Relaxed structures: CdO

In CdO, every Cd atom was replaced by Zn or Hg. Each began in the structure of CdO, and the atoms and the lattice relaxed within its symmetry.

CdO (R3m), relaxed in r2SCAN (our DFT code):
{"group": "R3m", "cell": {"a": 3.618, "c": 25.874}, "sites": [["Cd", "3a", 0, 0, 0.0003], ["Cd", "3a", 0, 0, 0.5562], ["Cd", "3a", 0, 0, 0.7784], ["O", "3a", 0, 0, 0.471], ["O", "3a", 0, 0, 0.6928], ["O", "3a", 0, 0, 0.9151]]}

CdO (R3m), relaxed in SCAN+rVV10 (VASP):
{"group": "R3m", "cell": {"a": 3.617, "c": 25.844}, "sites": [["Cd", "3a", 0, 0, 0.0002], ["Cd", "3a", 0, 0, 0.5563], ["Cd", "3a", 0, 0, 0.7784], ["O", "3a", 0, 0, 0.471], ["O", "3a", 0, 0, 0.6928], ["O", "3a", 0, 0, 0.915]]}

CdO (R3m), relaxed in r2SCANh (our DFT code):
{"group": "R3m", "cell": {"a": 3.609, "c": 25.81}, "sites": [["Cd", "3a", 0, 0, 0.0003], ["Cd", "3a", 0, 0, 0.5562], ["Cd", "3a", 0, 0, 0.7784], ["O", "3a", 0, 0, 0.471], ["O", "3a", 0, 0, 0.6928], ["O", "3a", 0, 0, 0.9151]]}

CdO (R3m), relaxed in HSE06 (our DFT code):
{"group": "R3m", "cell": {"a": 3.614, "c": 25.987}, "sites": [["Cd", "3a", 0, 0, 0.0001], ["Cd", "3a", 0, 0, 0.556], ["Cd", "3a", 0, 0, 0.7782], ["O", "3a", 0, 0, 0.4712], ["O", "3a", 0, 0, 0.693], ["O", "3a", 0, 0, 0.9153]]}

CdO (R3m), relaxed in LDA (SIESTA):
{"group": "R3m", "cell": {"a": 3.587, "c": 24.879}, "sites": [["Cd", "3a", 0, 0, 0.2204], ["Cd", "3a", 0, 0, 0.4428], ["Cd", "3a", 0, 0, 0.9987], ["O", "3a", 0, 0, 0.0861], ["O", "3a", 0, 0, 0.3083], ["O", "3a", 0, 0, 0.5301]]}

ZnO (R3m), relaxed in r2SCAN (our DFT code):
{"group": "R3m", "cell": {"a": 3.229, "c": 23.531}, "sites": [["O", "3a", 0, 0, 0.4715], ["O", "3a", 0, 0, 0.6936], ["O", "3a", 0, 0, 0.9159], ["Zn", "3a", 0, 0, 0.5554], ["Zn", "3a", 0, 0, 0.7777], ["Zn", "3a", 0, 0, 0.9998]]}

ZnO (R3m), relaxed in SCAN+rVV10 (VASP):
{"group": "R3m", "cell": {"a": 3.22, "c": 23.503}, "sites": [["O", "3a", 0, 0, 0.0841], ["O", "3a", 0, 0, 0.3063], ["O", "3a", 0, 0, 0.5284], ["Zn", "3a", 0, 0, 0.0004], ["Zn", "3a", 0, 0, 0.2223], ["Zn", "3a", 0, 0, 0.4447]]}

ZnO (R3m), relaxed in r2SCANh (our DFT code):
{"group": "R3m", "cell": {"a": 3.224, "c": 23.47}, "sites": [["O", "3a", 0, 0, 0.0842], ["O", "3a", 0, 0, 0.3065], ["O", "3a", 0, 0, 0.5285], ["Zn", "3a", 0, 0, 0.0002], ["Zn", "3a", 0, 0, 0.2223], ["Zn", "3a", 0, 0, 0.4445]]}

ZnO (R3m), relaxed in LDA (SIESTA):
{"group": "R3m", "cell": {"a": 3.179, "c": 23.221}, "sites": [["O", "3a", 0, 0, 0.084], ["O", "3a", 0, 0, 0.3062], ["O", "3a", 0, 0, 0.5284], ["Zn", "3a", 0, 0, 0.0004], ["Zn", "3a", 0, 0, 0.2223], ["Zn", "3a", 0, 0, 0.4448]]}

HgO (R3m), relaxed in SCAN+rVV10 (VASP):
{"group": "R3m", "cell": {"a": 3.797, "c": 24.747}, "sites": [["Hg", "3a", 0, 0, 0.0073], ["Hg", "3a", 0, 0, 0.5623], ["Hg", "3a", 0, 0, 0.7841], ["O", "3a", 0, 0, 0.4651], ["O", "3a", 0, 0, 0.6853], ["O", "3a", 0, 0, 0.9097]]}

HgO (R3m), relaxed in HSE06 (our DFT code):
{"group": "R3m", "cell": {"a": 3.744, "c": 26.033}, "sites": [["Hg", "3a", 0, 0, 0.2192], ["Hg", "3a", 0, 0, 0.4414], ["Hg", "3a", 0, 0, 0.9971], ["O", "3a", 0, 0, 0.0872], ["O", "3a", 0, 0, 0.31], ["O", "3a", 0, 0, 0.5313]]}

HgO (R3m), held on the lattice of CdO, relaxed in r2SCAN (our DFT code):
{"group": "R3m", "cell": {"a": 3.618, "c": 25.875}, "sites": [["Hg", "3a", 0, 0, 0.2209], ["Hg", "3a", 0, 0, 0.443], ["Hg", "3a", 0, 0, 0.9985], ["O", "3a", 0, 0, 0.0856], ["O", "3a", 0, 0, 0.3082], ["O", "3a", 0, 0, 0.5299]]}

HgO (R3m), held on the lattice of CdO, relaxed in SCAN+rVV10 (VASP):
{"group": "R3m", "cell": {"a": 3.617, "c": 25.849}, "sites": [["Hg", "3a", 0, 0, 0.2209], ["Hg", "3a", 0, 0, 0.4429], ["Hg", "3a", 0, 0, 0.9985], ["O", "3a", 0, 0, 0.0856], ["O", "3a", 0, 0, 0.3083], ["O", "3a", 0, 0, 0.53]]}

HgO (R3m), held on the lattice of CdO, relaxed in HSE06 (our DFT code):
{"group": "R3m", "cell": {"a": 3.614, "c": 25.99}, "sites": [["Hg", "3a", 0, 0, 0.2213], ["Hg", "3a", 0, 0, 0.4435], ["Hg", "3a", 0, 0, 0.9991], ["O", "3a", 0, 0, 0.0852], ["O", "3a", 0, 0, 0.3077], ["O", "3a", 0, 0, 0.5295]]}
